Crystal record: FeCoNi5 (Imm2)

FeCoNi5 was built from FeNi6 (Immm; itself made from Ni by substitution) by replacing 16.7% of the Ni by Pt in an ordered pattern, then replacing Pt by Co.

We optimised the atoms and lattice with plane-wave PBEsol in VASP, keeping the symmetry. We then ran r2SCAN (VASP) on the result. For comparison we relaxed it with the machine-learned potential SevenNet-0.

Computing times, on virtual CPUs of a shared Intel Xeon server
Method | k-points | One run
PBEsol (VASP) | 13×13×13 | not given
r2SCAN (VASP) | 13×13×13 | not given
SevenNet-0 | n/a | under 1 s on 1 CPU
PBEsol+DMFT (w2dynamics) | 14×14×14 | 21 min on 16 CPUs
One run is the wall time to compute the 7-atom cell from scratch, at fixed geometry with those k-points, plus any analysis of its bands, orbitals and charges, which differs between methods. DMFT's k-points and times are for primitive cells, which can have fewer atoms, and one run covers its bands and all the iterations of its loop.

The density of states is a broadened average over interpolated bands, and can be 20% or more from the value at the Fermi level itself. The spins were started parallel, and another order may lie lower.

Property | PBEsol | SevenNet-0 | r2SCAN
Formation energy (eV/atom) | −0.011 | 0.005 | n/a
Spin moment per atom (μB) | 1.03 | n/a | 1.15
Volume per atom (Å³) | 10.49 | 10.94 | n/a
Bulk modulus (GPa) | n/a | 178 | n/a
Density of states at E_F (states/eV per atom) | 1.22 | n/a | 1.00

It has no band gap in PBEsol, and the states at the Fermi level are mainly Ni d. Dynamical mean-field theory (PBEsol+DMFT in w2dynamics; U = 7.3 eV and J = 0.88 eV on Co d; U = 6.6 eV and J = 0.82 eV on Fe d; U = 8.5 eV and J = 0.93 eV on Ni d) describes the paramagnet at 600 K. Such results depend on U and J. The paramagnet is a metal whose carriers scatter off the localised d electrons of Fe, so no mass enhancement is given. It has unscreened d moments of up to 2.0 μB.

At 0 K, SevenNet-0 finds no imaginary vibration in a supercell of 56 atoms.

data_FeCoNi5
_symmetry_space_group_name_H-M 'Imm2'
_symmetry_Int_Tables_number 44
_cell_length_a 2.449
_cell_length_b 3.475
_cell_length_c 17.263
_cell_angle_alpha 90
_cell_angle_beta 90
_cell_angle_gamma 90
loop_
_atom_site_label
_atom_site_fract_x
_atom_site_fract_y
_atom_site_fract_z
Fe1 0 0 0.0006
Co1 0 0 0.4265
Ni1 0 0 0.8573
Ni2 0 0 0.2858
Ni3 0 0 0.7142
Ni4 0 0 0.1435
Ni5 0 0 0.572